Relaxed structures: In2PAs

In In2PAs, one P atom in 8 (site 1 of 4) was replaced by C or Se. All runs used one cell of 32 atoms, in which the atoms and the lattice relaxed.

In2PAs (Cm), relaxed in r2SCAN+D4:
{"group": "Cm", "cell": {"a": 14.039, "b": 4.235, "c": 14.657, "beta": 100.07}, "sites": [["As", "2a", 0.0012, 0, 0.9997], ["As", "2a", 0.0013, 0.5, 0.2532], ["As", "2a", 0.2491, 0.5, 0.6226], ["As", "2a", 0.2495, 0, 0.8758], ["In", "2a", 0.1832, 0.5, 0.7799], ["In", "2a", 0.1838, 0, 0.5259], ["In", "2a", 0.1911, 0, 0.0368], ["In", "2a", 0.1919, 0.5, 0.2828], ["In", "2a", 0.4354, 0.5, 0.157], ["In", "2a", 0.4355, 0, 0.4107], ["In", "2a", 0.4395, 0, 0.9015], ["In", "2a", 0.4397, 0.5, 0.6553], ["P", "2a", 0.2505, 0, 0.3744], ["P", "2a", 0.2509, 0.5, 0.1276], ["P", "2a", 0.4987, 0.5, 0.5], ["P", "2a", 0.4988, 0, 0.7466]]}

C substituting for P (site 1 of 4) in In2PAs (Cm), 1 in 8, relaxed in r2SCAN:
32
Lattice="-6.9928 2.0914 -0.0045 -0.0021 8.3587 0.0048 -4.461 -2.0967 -14.427" pbc="T T T"
As -4.448 6.257 -14.372
In -8.86 -0.005 -13.882
In -8.863 4.176 -13.9
P -8.241 2.092 -12.564
P -8.256 6.256 -12.548
In -5.719 2.099 -12.163
In -5.756 6.25 -12.066
As -5.091 0.022 -10.694
As -5.066 4.145 -10.656
In -9.484 2.103 -10.322
In -9.436 6.251 -10.276
P -8.844 8.379 -8.976
P -8.898 4.151 -8.921
In -6.342 0.242 -8.334
In -6.372 3.934 -8.319
P -5.775 6.265 -7.259
C -5.768 2.087 -7.213
In -3.574 2.073 -6.927
In -3.267 6.283 -6.841
As -2.527 0.061 -5.501
As -2.587 4.12 -5.49
In -6.842 2.101 -5.277
In -6.971 6.251 -5.017
P -6.379 4.129 -3.712
P -6.381 8.399 -3.741
In -3.876 8.356 -3.255
In -3.885 4.184 -3.226
As -3.2 2.081 -1.795
As -3.181 6.278 -1.803
In -0.599 2.056 -1.465
In -0.576 6.3 -1.48
As -6.965 6.272 -0.042

C substituting for P (site 1 of 4) in In2PAs (Cm), 1 in 8, relaxed in PBEsol (doubtful: it relaxed to a cell whose proportions differ from the given one's by over 8%):
32
Lattice="-6.9623 2.0829 -0.0053 -0.004 8.3181 0.0054 -4.4425 -2.0866 -14.3636" pbc="T T T"
As -4.432 6.226 -14.305
In -8.82 -0.003 -13.817
In -8.826 4.155 -13.835
P -8.206 2.084 -12.505
P -8.224 6.227 -12.489
In -5.695 2.09 -12.11
In -5.735 6.219 -12.009
As -5.072 0.023 -10.641
As -5.046 4.125 -10.602
In -9.442 2.095 -10.273
In -9.394 6.221 -10.227
P -8.859 4.133 -8.875
P -8.806 8.34 -8.934
In -6.318 0.244 -8.293
In -6.349 3.914 -8.277
C -5.745 2.078 -7.183
P -5.753 6.236 -7.237
In -3.565 2.062 -6.899
In -3.258 6.255 -6.81
As -2.511 0.067 -5.48
As -2.573 4.096 -5.472
In -6.81 2.091 -5.257
In -6.938 6.22 -5
P -6.352 4.107 -3.701
P -6.357 8.361 -3.731
In -3.869 4.165 -3.217
In -3.864 8.315 -3.245
As -3.189 2.071 -1.787
As -3.168 6.248 -1.794
In -0.596 2.044 -1.464
In -0.572 6.271 -1.479
As -6.936 6.243 -0.045

C substituting for P (site 1 of 4) in In2PAs (Cm), 1 in 8, relaxed in r2SCAN+D4:
32
Lattice="-6.9675 2.0818 -0.0076 0.0007 8.3296 0.0017 -4.4507 -2.0854 -14.3847" pbc="T T T"
As -4.437 6.24 -14.332
In -8.836 4.163 -13.863
In -8.834 -0.003 -13.842
P -8.217 2.088 -12.531
P -8.231 6.237 -12.516
In -5.702 2.095 -12.13
In -5.739 6.23 -12.033
As -5.078 0.025 -10.664
As -5.052 4.133 -10.626
In -9.454 2.096 -10.295
In -9.404 6.229 -10.251
P -8.812 8.351 -8.957
P -8.867 4.138 -8.899
In -6.323 0.241 -8.312
In -6.352 3.922 -8.297
C -5.749 2.081 -7.195
P -5.756 6.245 -7.245
In -3.561 2.066 -6.909
In -3.256 6.263 -6.825
As -2.517 0.063 -5.485
As -2.576 4.106 -5.476
In -6.818 2.093 -5.263
In -6.944 6.229 -5.007
P -6.357 4.113 -3.704
P -6.357 8.37 -3.736
In -3.87 4.168 -3.219
In -3.86 8.326 -3.25
As -3.19 2.073 -1.79
As -3.168 6.255 -1.801
In -0.596 2.049 -1.461
In -0.571 6.279 -1.479
As -6.94 6.249 -0.048

Se substituting for P (site 1 of 4) in In2PAs (Cm), 1 in 8, relaxed in r2SCAN:
32
Lattice="-7.0979 2.1473 -0.0048 -0.0107 8.554 -0.0207 -4.5117 -2.0977 -14.5523" pbc="T T T"
As -11.594 4.33 -14.559
In -9.003 0.038 -14.027
In -9.003 4.322 -14.033
P -8.39 2.181 -12.719
P -8.386 6.463 -12.724
In -5.865 2.167 -12.292
In -5.852 6.458 -12.322
As -5.142 0.038 -10.897
As -5.158 4.318 -10.926
In -9.618 2.166 -10.471
In -9.642 6.461 -10.486
P -9.036 4.32 -9.153
P -9.042 8.591 -9.145
In -6.518 4.42 -8.682
In -6.527 8.461 -8.68
Se -5.819 2.171 -7.27
P -5.819 6.441 -7.267
In -3.102 2.165 -6.872
In -3.258 6.42 -6.936
As -2.606 -0.005 -5.48
As -2.589 4.322 -5.478
In -7.076 6.435 -5.015
In -7.136 2.146 -4.868
P -6.455 4.312 -3.682
P -6.456 8.552 -3.677
In -3.934 4.28 -3.185
In -3.937 8.566 -3.189
As -3.224 2.151 -1.803
As -3.239 6.425 -1.816
In -0.604 2.148 -1.424
In -0.622 6.404 -1.428
As -7.077 2.151 -0.025

Se substituting for P (site 1 of 4) in In2PAs (Cm), 1 in 8, relaxed in PBEsol (doubtful: it relaxed to a cell whose proportions differ from the given one's by over 8%):
32
Lattice="-7.0663 2.1386 -0.0027 -0.011 8.5181 -0.0205 -4.4873 -2.0889 -14.4782" pbc="T T T"
As -11.539 4.311 -14.484
In -8.958 4.305 -13.956
In -8.959 0.038 -13.95
P -8.348 2.172 -12.653
P -8.346 6.437 -12.657
In -5.825 6.43 -12.254
In -5.837 2.158 -12.229
As -5.127 4.299 -10.869
As -5.112 0.038 -10.842
In -9.568 2.156 -10.415
In -9.591 6.435 -10.428
P -8.993 4.302 -9.107
P -8.997 8.555 -9.097
In -6.488 4.401 -8.633
In -6.493 8.424 -8.633
Se -5.79 2.161 -7.235
P -5.791 6.414 -7.227
In -3.243 6.393 -6.905
In -3.088 2.157 -6.84
As -2.597 -0.006 -5.452
As -2.578 4.307 -5.448
In -7.043 6.408 -4.989
In -7.102 2.137 -4.846
P -6.428 4.296 -3.663
P -6.429 8.516 -3.659
In -3.921 4.262 -3.166
In -3.923 8.531 -3.171
As -3.21 2.143 -1.79
As -3.225 6.399 -1.804
In -0.6 2.138 -1.42
In -0.617 6.378 -1.424
As -7.047 2.142 -0.021

Se substituting for P (site 1 of 4) in In2PAs (Cm), 1 in 8, relaxed in r2SCAN+D4:
32
Lattice="-7.0705 2.1405 -0.0052 -0.0102 8.5286 -0.0193 -4.496 -2.094 -14.4978" pbc="T T T"
As -11.551 4.312 -14.503
In -8.97 0.036 -13.975
In -8.969 4.307 -13.979
P -8.36 2.172 -12.672
P -8.357 6.442 -12.677
In -5.832 6.437 -12.275
In -5.844 2.158 -12.242
As -5.126 0.035 -10.855
As -5.143 4.304 -10.884
In -9.584 2.158 -10.431
In -9.609 6.441 -10.447
P -9.005 4.307 -9.121
P -9.008 8.562 -9.112
In -6.496 4.404 -8.644
In -6.501 8.435 -8.641
Se -5.797 2.162 -7.242
P -5.797 6.42 -7.239
In -3.246 6.401 -6.91
In -3.092 2.158 -6.846
As -2.595 -0.006 -5.461
As -2.578 4.309 -5.458
In -7.048 6.416 -4.996
In -7.107 2.137 -4.848
P -6.429 4.3 -3.671
P -6.429 8.524 -3.663
In -3.918 4.268 -3.173
In -3.919 8.539 -3.176
As -3.211 2.145 -1.797
As -3.225 6.405 -1.808
In -0.6 2.143 -1.42
In -0.616 6.384 -1.421
As -7.05 2.145 -0.027
